Computed properties of BaB12Si (P4/mmm)

The starting structure is that of BaB6 (Pm-3m), with half of the Ba replaced by Si in one ordered arrangement.

Structure relaxed by PBEsol in the program GPAW. Relaxed separately: the machine-learned potential SevenNet-l3i5.

Computing times, on virtual CPUs of a shared server
Method | k-points | One run
PBEsol (GPAW) | 7×7×4 | 1.9 min on 2 CPUs
SevenNet-l3i5 | n/a | 1 s on 1 CPU
One run is the wall time to compute the 14-atom cell from scratch, at fixed geometry with those k-points, plus any analysis of its bands, orbitals and charges, which differs between methods.

A machine-learned potential finds that this structure, once disturbed, distorts and gains at least 89 meV per atom.

The crystal is tetragonal (P4/mmm). Its primitive cell in extended XYZ format, in Å:
14
Lattice="4.1858 0 0 0 4.1858 0 0 0 8.353" pbc="T T T"
B 2.093 2.093 0.824
B 2.093 3.339 2.044
B 2.093 0.847 2.044
B 0.847 2.093 2.044
B 3.339 2.093 2.044
B 2.093 2.093 3.307
B 2.093 2.093 5.046
B 2.093 3.339 6.309
B 2.093 0.847 6.309
B 0.847 2.093 6.309
B 3.339 2.093 6.309
B 2.093 2.093 7.529
Si 0 0 0
Ba 0 0 4.177

At 0 K, SevenNet-l3i5 finds it unstable against strain. In PBEsol it is unstable against its elements.

Formation energy (eV/atom): PBEsol gives 0.031, SevenNet-l3i5 gives 0.027
Volume per atom (Å³): PBEsol gives 10.45, SevenNet-l3i5 gives 10.64

It has no band gap in PBEsol.